Relaxed structures: SrSnO3

In SrSnO3, a fraction x of the Sr atoms was replaced by Pb. Every composition used one cell of 10 atoms with 2 of these sites, and the atoms and the lattice relaxed.

SrSnO3 (I4/mcm), unstable to distortion according to a learned potential, relaxed in rSCAN (VASP):
{"group": "I4/mcm", "cell": {"a": 5.671, "c": 8.22}, "sites": [["O", "4a", 0, 0, 0.25], ["O", "8h", 0.198, 0.302, 0.5], ["Sn", "4c", 0, 0, 0], ["Sr", "4b", 0, 0.5, 0.25]]}

SrSnO3 (I4/mcm), unstable to distortion according to a learned potential, relaxed in optB88-vdW (SIESTA):
{"group": "I4/mcm", "cell": {"a": 5.746, "c": 8.437}, "sites": [["O", "4a", 0, 0, 0.25], ["O", "8h", 0.1868, 0.3132, 0.5], ["Sn", "4c", 0, 0, 0], ["Sr", "4b", 0, 0.5, 0.25]]}

SrPbSn2O6 (I-42m), unstable to distortion according to a learned potential, relaxed in HSE06 (VASP):
{"group": "I-42m", "cell": {"a": 5.69, "c": 8.238}, "sites": [["O", "4c", 0, 0.5, 0], ["O", "8i", 0.2, 0.2, 0.248], ["Pb", "2b", 0, 0, 0.5], ["Sn", "4d", 0, 0.5, 0.25], ["Sr", "2a", 0, 0, 0]]}

SrPbSn2O6 (I-42m), unstable to distortion according to a learned potential, relaxed in rSCAN (VASP):
{"group": "I-42m", "cell": {"a": 5.676, "c": 8.236}, "sites": [["O", "4c", 0, 0.5, 0], ["O", "8i", 0.1984, 0.1984, 0.249], ["Pb", "2b", 0, 0, 0.5], ["Sn", "4d", 0, 0.5, 0.25], ["Sr", "2a", 0, 0, 0]]}

SrPbSn2O6 (I-42m), unstable to distortion according to a learned potential, relaxed in optB88-vdW (SIESTA):
{"group": "I-42m", "cell": {"a": 5.767, "c": 8.486}, "sites": [["O", "4c", 0, 0.5, 0], ["O", "8i", 0.1885, 0.1885, 0.2464], ["Pb", "2b", 0, 0, 0.5], ["Sn", "4d", 0, 0.5, 0.25], ["Sr", "2a", 0, 0, 0]]}

PbSnO3 (I4/mcm), unstable to distortion according to a learned potential, relaxed in rSCAN (VASP):
{"group": "I4/mcm", "cell": {"a": 5.683, "c": 8.249}, "sites": [["O", "4a", 0, 0, 0.25], ["O", "8h", 0.1993, 0.3007, 0.5], ["Pb", "4b", 0, 0.5, 0.25], ["Sn", "4c", 0, 0, 0]]}

PbSnO3 (I4/mcm), unstable to distortion according to a learned potential, relaxed in optB88-vdW (SIESTA):
{"group": "I4/mcm", "cell": {"a": 5.794, "c": 8.52}, "sites": [["O", "4a", 0, 0, 0.25], ["O", "8h", 0.1911, 0.3089, 0.5], ["Pb", "4b", 0, 0.5, 0.25], ["Sn", "4c", 0, 0, 0]]}
